Relaxed structures: AuGa2

In AuGa2, every Au atom was replaced by Li or Pt. Each began in the structure of AuGa2, and the atoms and the lattice relaxed within its symmetry.

AuGa2 (Fm-3m), relaxed in PW91 (SIESTA):
{"group": "Fm-3m", "cell": {"a": 6.253}, "sites": [["Au", "4a", 0, 0, 0], ["Ga", "8c", 0.25, 0.25, 0.25]]}

LiGa2 (Fm-3m), relaxed in PBEsol (our DFT code):
{"group": "Fm-3m", "cell": {"a": 5.863}, "sites": [["Ga", "8c", 0.25, 0.25, 0.25], ["Li", "4a", 0, 0, 0]]}

LiGa2 (Fm-3m), relaxed in r2SCAN (our DFT code):
{"group": "Fm-3m", "cell": {"a": 5.894}, "sites": [["Ga", "8c", 0.25, 0.25, 0.25], ["Li", "4a", 0, 0, 0]]}

LiGa2 (Fm-3m), relaxed in PW91 (SIESTA):
{"group": "Fm-3m", "cell": {"a": 6.044}, "sites": [["Ga", "8c", 0.25, 0.25, 0.25], ["Li", "4a", 0, 0, 0]]}

PtGa2 (Fm-3m), relaxed in PW91 (SIESTA):
{"group": "Fm-3m", "cell": {"a": 6.034}, "sites": [["Ga", "8c", 0.25, 0.25, 0.25], ["Pt", "4a", 0, 0, 0]]}

LiGa2 (Fm-3m), held on the lattice of AuGa2, relaxed in PBEsol (our DFT code):
{"group": "Fm-3m", "cell": {"a": 6.085}, "sites": [["Ga", "8c", 0.25, 0.25, 0.25], ["Li", "4a", 0, 0, 0]]}

LiGa2 (Fm-3m), held on the lattice of AuGa2, relaxed in r2SCAN (our DFT code):
{"group": "Fm-3m", "cell": {"a": 6.102}, "sites": [["Ga", "8c", 0.25, 0.25, 0.25], ["Li", "4a", 0, 0, 0]]}

LiGa2 (Fm-3m), held on the lattice of AuGa2, relaxed in PW91 (SIESTA):
{"group": "Fm-3m", "cell": {"a": 6.253}, "sites": [["Ga", "8c", 0.25, 0.25, 0.25], ["Li", "4a", 0, 0, 0]]}
